Computed properties of Hf3Zr2CN4 (Immm)

The starting structure is that of HfN (Fm-3m), with 1/5 of the N replaced by C and 2/5 of the Hf replaced by Zr in one ordered arrangement.

The geometry is from PBEsol (VASP, 520 eV cutoff) under symmetry constraints. Values from the machine-learned potential MACE-MPA-0 follow a separate relaxation.

Computing times, on virtual CPUs of a shared server
Method | k-points | One run
PBEsol (VASP) | 10×10×10 | 4.6 min on 2 CPUs
MACE-MPA-0 | n/a | under 1 s on 1 CPU
One run is the wall time to compute the 10-atom cell from scratch, at fixed geometry with those k-points, plus any analysis of its bands, orbitals and charges, which differs between methods.

The formation energy's elemental references include diamond-cubic C. The density of states is a broadened average over interpolated bands, and can be 20% or more from the value at the Fermi level itself. The k-mesh alone can make changes of about 3% in the density of states, so its trend here is hardly resolved.

data_Hf3Zr2CN4
_symmetry_space_group_name_H-M 'Immm'
_symmetry_Int_Tables_number 71
_cell_length_a 3.209
_cell_length_b 4.536
_cell_length_c 16.072
_cell_angle_alpha 90
_cell_angle_beta 90
_cell_angle_gamma 90
loop_
_atom_site_label
_atom_site_fract_x
_atom_site_fract_y
_atom_site_fract_z
C1 0 0.5 0
N1 0.5 0 0.0984
N2 0 0.5 0.1984
Zr1 0 0 0.2003
Hf1 0 0 0.4005
Hf2 0 0 0

At 0 K, MACE-MPA-0 finds no imaginary vibration in a supercell of 80 atoms.

Method | Formation energy (eV/atom) | Volume per atom (Å³) | Bulk modulus (GPa) | Density of states at E_F (states/eV per atom)
PBEsol | −1.819 | 11.70 | n/a | 0.29
MACE-MPA-0 | −1.664 | 11.99 | 278 | n/a

It has no band gap in PBEsol, and the states at the Fermi level are mainly Zr d and Hf d.